Crystal record: Sr3CaSb4N4 (Cm)

This crystal was modelled from CaAsN (P21/m) by replacing As by Sb, then replacing 75% of the Ca by Sr in an ordered pattern.

How was it computed?
r2SCAN: meta-GGA DFT, gave the structure
HSE06: hybrid DFT, relaxed for itself
PBEsol: plane-wave DFT, relaxed for itself

Computing times, on virtual CPUs of a shared AMD EPYC server
Method | k-points | One run
r2SCAN | 6×6×6 | 4.4 min on 1 CPU
PBEsol | 6×6×6 | 2.9 min on 1 CPU
HSE06 | 6×6×6 | 1.7 min on 8 CPUs
One run is the wall time to compute the 12-atom cell from scratch, at fixed geometry with those k-points, plus any analysis of its bands, orbitals and charges, which differs between methods.

Where are the atoms?
data_Sr3CaSb4N4
_symmetry_space_group_name_H-M 'Cm'
_symmetry_Int_Tables_number 8
_cell_length_a 10.667
_cell_length_b 8.79
_cell_length_c 7.657
_cell_angle_alpha 90
_cell_angle_beta 128.86
_cell_angle_gamma 90
loop_
_atom_site_label
_atom_site_fract_x
_atom_site_fract_y
_atom_site_fract_z
N1 0.1986 0.2441 0.3868
N2 0.0674 0 0.6198
N3 0.5454 0 0.616
Sr1 0.4624 0.2516 0.4127
Sr2 0.7881 0 0.5918
Ca1 0.2819 0 0.5703
Sb1 0.0523 0.2451 0.0488
Sb2 0.2037 0 0.9536
Sb3 0.687 0 0.9518

Sr has 4 N at 2.51 to 2.85 Å; Ca has 4 N at 2.41 to 2.61 Å.

What is known of its stability?
At 0 K, r2SCAN finds no imaginary vibration at the zone centre. Its r2SCAN energy of mixing from CaSbN and SrSbN in the P21/m structure is +9 meV/atom.

What does the calculation predict?
Formation energy (eV/atom): r2SCAN gives −0.626, HSE06 gives −0.474, PBEsol gives −0.547
Volume per atom (Å³): r2SCAN gives 23.29, HSE06 gives 23.14, PBEsol gives 22.54

It has no band gap in r2SCAN. It has none in HSE06 either.